Crystal record: InLi7O4 (C2/m)

This crystal was derived from InCu7O4 (C2/m; itself made from Cu2O by substitution) by replacing Cu by Li.

How was it computed?
The DFT code relaxed the cell in PBE, with the DFT code's soft PAW datasets, plane waves to 420 eV, Gaussian smearing of 0.1 eV. That geometry also served for the hybrid HSE03. A copy was also relaxed with the machine-learned potential SevenNet-0.

Computing times, on virtual CPUs of a shared Intel Xeon (Granite Rapids) server
Method | k-points | One run
PBE | 5×5×3 | 25 s on 1 CPU
HSE03 | 3×3×2 | 56 s on 1 CPU
SevenNet-0 | n/a | under 1 s on 1 CPU
One run is the wall time to compute the 12-atom cell from scratch, at fixed geometry with those k-points, plus any analysis of its bands, orbitals and charges, which differs between methods.

The cell's proportions changed by 41% as it relaxed. A machine-learned potential finds that this structure, once disturbed, distorts and gains at least 150 meV per atom. In PBE, the valence edge lies off the points of symmetry and was only roughly located, which at times puts the hole mass 10% or more off.

What does the calculation predict?
Band gap (eV): PBE gives 0.77, HSE03 gives 1.29
Formation energy (eV/atom): PBE gives −1.407, SevenNet-0 gives −1.429
Volume per atom (Å³): PBE gives 13.19, SevenNet-0 gives 12.94
Bulk modulus (GPa): PBE gives 40, SevenNet-0 gives 41
Harmonic-mean electron mass (m_e): PBE gives 0.642
Harmonic-mean hole mass (m_e): PBE gives 3.12

In PBE the gap is indirect; the valence edge is mainly O p and In s.

What is known of its stability?
At 0 K, SevenNet-0 finds it unstable, with imaginary vibration at the zone centre (down to 155i cm⁻¹).

Where are the atoms?
{"space_group": "C2/m (No. 12)", "abc_angstrom": [7.063, 5.979, 7.497], "angles": [90, 90.62, 90], "sites": [["O", "4i", 0.1878, 0, 0.6626], ["O", "4i", 0.2556, 0, 0.0525], ["Li", "2c", 0, 0, 0.5], ["Li", "8j", 0.2597, 0.2792, 0.1753], ["Li", "2b", 0, 0.5, 0], ["Li", "2a", 0, 0, 0], ["In", "2d", 0, 0.5, 0.5]]}